Relaxed structures: KZnAs

In KZnAs, one As atom in 12 was replaced by Si, P or S. All runs used one cell of 36 atoms, in which the atoms and the lattice relaxed.

KZnAs (P-6m2), relaxed in r2SCAN:
{"group": "P-6m2", "cell": {"a": 4.2, "c": 5.183}, "sites": [["As", "1f", "2/3", "1/3", 0.5], ["K", "1a", 0, 0, 0], ["Zn", "1d", "1/3", "2/3", 0.5]]}

KZnAs (P-6m2), relaxed in r2SCAN+rVV10:
{"group": "P-6m2", "cell": {"a": 4.185, "c": 5.117}, "sites": [["As", "1d", "1/3", "2/3", 0.5], ["K", "1a", 0, 0, 0], ["Zn", "1f", "2/3", "1/3", 0.5]]}

Si substituting for As in KZnAs (P-6m2), 1 in 12, relaxed in r2SCAN:
{"group": "R32", "cell": {"a": 14.512, "c": 15.66}, "sites": [["As", "6c", 0, 0, 0.1641], ["As", "9e", 0, 0.5002, 0.5], ["As", "18f", 0, 0.5004, 0.1672], ["K", "9d", 0, 0.1674, 0], ["K", "9d", 0, 0.6646, 0], ["K", "18f", 0.0001, 0.1662, 0.6667], ["Si", "3b", 0, 0, 0.5], ["Zn", "9e", 0, 0.3329, 0.5], ["Zn", "9e", 0, 0.8379, 0.5], ["Zn", "18f", 0.0003, 0.8336, 0.1658]]}

Si substituting for As in KZnAs (P-6m2), 1 in 12, relaxed in PBEsol:
{"group": "R32", "cell": {"a": 14.448, "c": 15.52}, "sites": [["As", "6c", 0, 0, 0.164], ["As", "9e", 0, 0.5001, 0.5], ["As", "18f", 0.0001, 0.5006, 0.1671], ["K", "9d", 0, 0.1675, 0], ["K", "9d", 0, 0.6647, 0], ["K", "18f", 0.0001, 0.1661, 0.6666], ["Si", "3b", 0, 0, 0.5], ["Zn", "9e", 0, 0.3328, 0.5], ["Zn", "9e", 0, 0.8377, 0.5], ["Zn", "18f", 0.0002, 0.8336, 0.1659]]}

Si substituting for As in KZnAs (P-6m2), 1 in 12, relaxed in r2SCAN+rVV10:
{"group": "R32", "cell": {"a": 14.459, "c": 15.467}, "sites": [["As", "6c", 0, 0, 0.1639], ["As", "9e", 0, 0.5001, 0.5], ["As", "18f", 0, 0.5005, 0.1672], ["K", "9d", 0, 0.1675, 0], ["K", "9d", 0, 0.6645, 0], ["K", "18f", 0.0001, 0.1663, 0.6669], ["Si", "3b", 0, 0, 0.5], ["Zn", "9e", 0, 0.3328, 0.5], ["Zn", "9e", 0, 0.8378, 0.5], ["Zn", "18f", 0.0002, 0.8335, 0.1658]]}

P substituting for As in KZnAs (P-6m2), 1 in 12, relaxed in r2SCAN:
{"group": "R32", "cell": {"a": 14.506, "c": 15.533}, "sites": [["As", "6c", 0, 0, 0.1668], ["As", "9e", 0, 0.5, 0.5], ["As", "18f", 0.0021, 0.5012, 0.1668], ["K", "9d", 0, 0.167, 0], ["K", "9d", 0, 0.666, 0], ["K", "18f", 0.0001, 0.1664, 0.6669], ["P", "3b", 0, 0, 0.5], ["Zn", "9e", 0, 0.3331, 0.5], ["Zn", "9e", 0, 0.8388, 0.5], ["Zn", "18f", 0.0008, 0.833, 0.1665]]}

P substituting for As in KZnAs (P-6m2), 1 in 12, relaxed in PBEsol:
{"group": "R32", "cell": {"a": 14.441, "c": 15.4}, "sites": [["As", "6c", 0, 0, 0.1668], ["As", "9e", 0, 0.5, 0.5], ["As", "18f", 0.0022, 0.5013, 0.1668], ["K", "9d", 0, 0.1671, 0], ["K", "9d", 0, 0.6659, 0], ["K", "18f", 0.0001, 0.1664, 0.6669], ["P", "3b", 0, 0, 0.5], ["Zn", "9e", 0, 0.333, 0.5], ["Zn", "9e", 0, 0.8389, 0.5], ["Zn", "18f", 0.0009, 0.8331, 0.1665]]}

P substituting for As in KZnAs (P-6m2), 1 in 12, relaxed in r2SCAN+rVV10:
{"group": "R32", "cell": {"a": 14.453, "c": 15.341}, "sites": [["As", "6c", 0, 0, 0.1667], ["As", "9e", 0, 0.5, 0.5], ["As", "18f", 0.002, 0.5012, 0.1668], ["K", "9d", 0, 0.1671, 0], ["K", "9d", 0, 0.666, 0], ["K", "18f", 0.0001, 0.1663, 0.3331], ["P", "3b", 0, 0, 0.5], ["Zn", "9e", 0, 0.333, 0.5], ["Zn", "9e", 0, 0.8387, 0.5], ["Zn", "18f", 0.0008, 0.833, 0.1665]]}

S substituting for As in KZnAs (P-6m2), 1 in 12, relaxed in r2SCAN:
{"group": "R32", "cell": {"a": 14.521, "c": 15.538}, "sites": [["As", "6c", 0, 0, 0.1697], ["As", "9e", 0, 0.5005, 0.5], ["As", "18f", 0.002, 0.5, 0.1663], ["K", "9d", 0, 0.166, 0], ["K", "9d", 0, 0.6676, 0], ["K", "18f", 0.0003, 0.1678, 0.6671], ["S", "3b", 0, 0, 0.5], ["Zn", "9e", 0, 0.3343, 0.5], ["Zn", "9e", 0, 0.8324, 0.5], ["Zn", "18f", 0.0006, 0.8328, 0.1675]]}

S substituting for As in KZnAs (P-6m2), 1 in 12, relaxed in PBEsol:
{"group": "R32", "cell": {"a": 14.453, "c": 15.405}, "sites": [["As", "6c", 0, 0, 0.1697], ["As", "9e", 0, 0.5005, 0.5], ["As", "18f", 0.0023, 0.5001, 0.1664], ["K", "9d", 0, 0.166, 0], ["K", "9d", 0, 0.6675, 0], ["K", "18f", 0.0003, 0.1681, 0.6674], ["S", "3b", 0, 0, 0.5], ["Zn", "9e", 0, 0.3343, 0.5], ["Zn", "9e", 0, 0.8336, 0.5], ["Zn", "18f", 0.0007, 0.8328, 0.1675]]}

S substituting for As in KZnAs (P-6m2), 1 in 12, relaxed in r2SCAN+rVV10:
{"group": "R32", "cell": {"a": 14.468, "c": 15.339}, "sites": [["As", "6c", 0, 0, 0.1697], ["As", "9e", 0, 0.5005, 0.5], ["As", "18f", 0.002, 0.5, 0.1662], ["K", "9d", 0, 0.166, 0], ["K", "9d", 0, 0.6678, 0], ["K", "18f", 0.0003, 0.1677, 0.667], ["S", "3b", 0, 0, 0.5], ["Zn", "9e", 0, 0.3343, 0.5], ["Zn", "9e", 0, 0.8326, 0.5], ["Zn", "18f", 0.0006, 0.8328, 0.1676]]}
